Computed properties of Hf2ZrIrAu2Al3 (Amm2)

The starting structure is a calculated one from the Open Quantum Materials Database.

Method
r2SCAN: meta-GGA DFT (our DFT code), gave the structure
HSE06: hybrid DFT (our DFT code), at the r2SCAN geometry
PBEsol: plane-wave DFT (our DFT code), relaxed for itself

Computing times, on virtual CPUs of a shared AMD EPYC server
Method | k-points | One run
r2SCAN (our DFT code) | 8×6×6 | 2 min on 1 CPU
r2SCAN (VASP) | 8×6×6 | not given
PBEsol (our DFT code) | 8×6×6 | 84 s on 1 CPU
TM (VASP) | 8×6×6 | not given
r2SCAN+SOC (our DFT code) | 8×6×6 | 2.1 min on 2 CPUs
HSE06 (our DFT code) | 8×6×6 | 94 s on 8 CPUs
One run is the wall time to compute the 9-atom cell from scratch, at fixed geometry with those k-points, plus any analysis of its bands, orbitals and charges, which differs between methods.

HSE06 tends to make a metal's bands too wide and its moments too large, so a GGA is often nearer to measurement. The density of states is a broadened average over interpolated bands, and can be 20% or more from the value at the Fermi level itself.

Structure
data_Hf2ZrIrAu2Al3
_symmetry_space_group_name_H-M 'Amm2'
_symmetry_Int_Tables_number 38
_cell_length_a 4.107
_cell_length_b 11.689
_cell_length_c 6.705
_cell_angle_alpha 90
_cell_angle_beta 90
_cell_angle_gamma 90
loop_
_atom_site_label
_atom_site_fract_x
_atom_site_fract_y
_atom_site_fract_z
Al1 0.5 0 0.0382
Al2 0.5 0.3805 0.1762
Zr1 0 0 0.3861
Hf1 0 0.204 0.0008
Ir1 0 0 0.8009
Au1 0.5 0.1686 0.2962

Properties
Property | Method and value
Formation energy (eV/atom) | r2SCAN gives −0.833, PBEsol gives −0.771
Volume per atom (Å³) | r2SCAN gives 17.88, PBEsol gives 17.63
Bulk modulus (GPa) | PBEsol gives 159
Density of states at E_F (states/eV per atom) | r2SCAN gives 0.47, HSE06 gives 0.38, PBEsol gives 0.53
Shear modulus (GPa) | PBEsol gives 74
Debye temperature from elasticity (K) | PBEsol gives 321

It has no band gap in r2SCAN. It has none in HSE06 either.

Stability
At 0 K, PBEsol finds no imaginary vibration at the zone centre.